Relaxed structures: Pd2CuSn

One point defect at a time was put into Pd2CuSn: Cu vacancy (next to 8 Pd and 4 Sn); Sn-on-Cu antisite (next to 2 Cu, 6 Pd and 4 Sn); H interstitial. The perfect cell has 32 atoms. Its lattice was held, and the atoms relaxed.

Pd2CuSn (Pmmm), relaxed in r2SCAN+rVV10:
{"group": "Pmmm", "cell": {"a": 3.943, "b": 7.835, "c": 7.866}, "sites": [["Cu", "1a", 0, 0, 0], ["Cu", "1g", 0, 0.5, 0.5], ["Cu", "2p", 0.5, 0.2442, 0.5], ["Pd", "1c", 0, 0, 0.5], ["Pd", "1e", 0, 0.5, 0], ["Pd", "2o", 0.5, 0.2483, 0], ["Pd", "2s", 0.5, 0, 0.2514], ["Pd", "2t", 0.5, 0.5, 0.2735], ["Sn", "4u", 0, 0.25, 0.2491]]}

A neutral Cu vacancy (next to 8 Pd and 4 Sn) in Pd2CuSn (Pmmm), 32-atom cell, relaxed in r2SCAN:
{"group": "Fmmm", "cell": {"a": 7.918, "b": 15.72, "c": 15.835}, "sites": [["Cu", "4b", 0, 0, 0.5], ["Cu", "8c", 0, 0.25, 0.25], ["Cu", "16k", 0.25, 0.1224, 0.25], ["Pd", "8h", 0, 0.2463, 0], ["Pd", "8i", 0, 0, 0.2458], ["Pd", "16j", 0.25, 0.25, 0.1372], ["Pd", "16n", 0.2424, 0, 0.3733], ["Pd", "16o", 0.2435, 0.1247, 0.5], ["Sn", "16m", 0, 0.1194, 0.1185], ["Sn", "16m", 0, 0.1259, 0.3743]]}

A neutral Cu vacancy (next to 8 Pd and 4 Sn) in Pd2CuSn (Pmmm), 32-atom cell, relaxed in PBEsol:
{"group": "Fmmm", "cell": {"a": 7.874, "b": 15.667, "c": 15.671}, "sites": [["Cu", "4b", 0, 0, 0.5], ["Cu", "8c", 0, 0.25, 0.25], ["Cu", "16k", 0.25, 0.1223, 0.25], ["Pd", "8h", 0, 0.2465, 0], ["Pd", "8i", 0, 0, 0.2459], ["Pd", "16j", 0.25, 0.25, 0.1364], ["Pd", "16n", 0.2424, 0, 0.3737], ["Pd", "16o", 0.2432, 0.1252, 0.5], ["Sn", "16m", 0, 0.1192, 0.1184], ["Sn", "16m", 0, 0.1259, 0.3741]]}

A neutral Sn-on-Cu antisite (next to 2 Cu, 6 Pd and 4 Sn) in Pd2CuSn (Pmmm), 32-atom cell, relaxed in r2SCAN:
{"group": "Fmm2", "cell": {"a": 7.918, "b": 15.835, "c": 15.72}, "sites": [["Cu", "4a", 0, 0, 0.1216], ["Cu", "4a", 0, 0, 0.6226], ["Cu", "4a", 0, 0, 0.8734], ["Cu", "8b", 0.25, 0.25, 0.0026], ["Cu", "8d", 0.2398, 0, 0.7477], ["Pd", "8b", 0.25, 0.25, 0.2481], ["Pd", "8c", 0, 0.1101, 0.2515], ["Pd", "8c", 0, 0.1152, 0.7462], ["Pd", "8c", 0, 0.1231, 0.5053], ["Pd", "8c", 0, 0.1261, 0.0007], ["Pd", "8c", 0, 0.2414, 0.3773], ["Pd", "8c", 0, 0.2492, 0.1244], ["Pd", "8d", 0.2424, 0, 0.9973], ["Sn", "4a", 0, 0, 0.3828], ["Sn", "16e", 0.2317, 0.1328, 0.8743], ["Sn", "16e", 0.2467, 0.1249, 0.125]]}

A neutral Sn-on-Cu antisite (next to 2 Cu, 6 Pd and 4 Sn) in Pd2CuSn (Pmmm), 32-atom cell, relaxed in PBEsol:
{"group": "Fmm2", "cell": {"a": 7.874, "b": 15.671, "c": 15.667}, "sites": [["Cu", "4a", 0, 0, 0.1216], ["Cu", "4a", 0, 0, 0.6222], ["Cu", "4a", 0, 0, 0.8738], ["Cu", "8b", 0.25, 0.25, 0.0026], ["Cu", "8d", 0.24, 0, 0.7484], ["Pd", "8b", 0.25, 0.25, 0.2481], ["Pd", "8c", 0, 0.1109, 0.251], ["Pd", "8c", 0, 0.1159, 0.7462], ["Pd", "8c", 0, 0.1235, 0.505], ["Pd", "8c", 0, 0.1266, 0.0008], ["Pd", "8c", 0, 0.2411, 0.3767], ["Pd", "8c", 0, 0.2493, 0.1249], ["Pd", "8d", 0.2423, 0, 0.9974], ["Sn", "4a", 0, 0, 0.3825], ["Sn", "16e", 0.2315, 0.1326, 0.8744], ["Sn", "16e", 0.247, 0.1247, 0.125]]}

A neutral H interstitial in Pd2CuSn (Pmmm), 32-atom cell, relaxed in r2SCAN:
{"group": "Fmmm", "cell": {"a": 7.918, "b": 15.72, "c": 15.835}, "sites": [["Cu", "8d", 0.25, 0, 0.25], ["Cu", "8e", 0.25, 0.25, 0], ["Cu", "16m", 0, 0.1283, 0.2495], ["H", "4a", 0, 0, 0], ["Pd", "8f", 0.25, 0.25, 0.25], ["Pd", "8g", 0.2495, 0, 0.5], ["Pd", "8h", 0, 0.1261, 0.5], ["Pd", "8h", 0, 0.1263, 0], ["Pd", "8i", 0, 0, 0.1384], ["Pd", "8i", 0, 0, 0.3625], ["Pd", "16m", 0, 0.2492, 0.1258], ["Sn", "32p", 0.2475, 0.1257, 0.3748]]}

A neutral H interstitial in Pd2CuSn (Pmmm), 32-atom cell, relaxed in PBEsol:
{"group": "Fmmm", "cell": {"a": 7.874, "b": 15.667, "c": 15.671}, "sites": [["Cu", "8d", 0.25, 0, 0.25], ["Cu", "8e", 0.25, 0.25, 0], ["Cu", "16m", 0, 0.1284, 0.2495], ["H", "4a", 0, 0, 0], ["Pd", "8f", 0.25, 0.25, 0.25], ["Pd", "8g", 0.2487, 0, 0.5], ["Pd", "8h", 0, 0.1258, 0.5], ["Pd", "8h", 0, 0.126, 0], ["Pd", "8i", 0, 0, 0.1376], ["Pd", "8i", 0, 0, 0.3631], ["Pd", "16m", 0, 0.2493, 0.1256], ["Sn", "32p", 0.2478, 0.1257, 0.3747]]}

A neutral H interstitial in Pd2CuSn (Pmmm), 32-atom cell, relaxed in r2SCAN+rVV10:
{"group": "Fmmm", "cell": {"a": 7.886, "b": 15.669, "c": 15.733}, "sites": [["Cu", "8d", 0.25, 0, 0.25], ["Cu", "8e", 0.25, 0.25, 0], ["Cu", "16m", 0, 0.1283, 0.2505], ["H", "4b", 0, 0, 0.5], ["Pd", "8f", 0.25, 0.25, 0.25], ["Pd", "8g", 0.2491, 0, 0], ["Pd", "8h", 0, 0.1261, 0], ["Pd", "8h", 0, 0.1263, 0.5], ["Pd", "8i", 0, 0, 0.1372], ["Pd", "8i", 0, 0, 0.3619], ["Pd", "16m", 0, 0.2493, 0.3743], ["Sn", "32p", 0.2477, 0.1257, 0.1254]]}
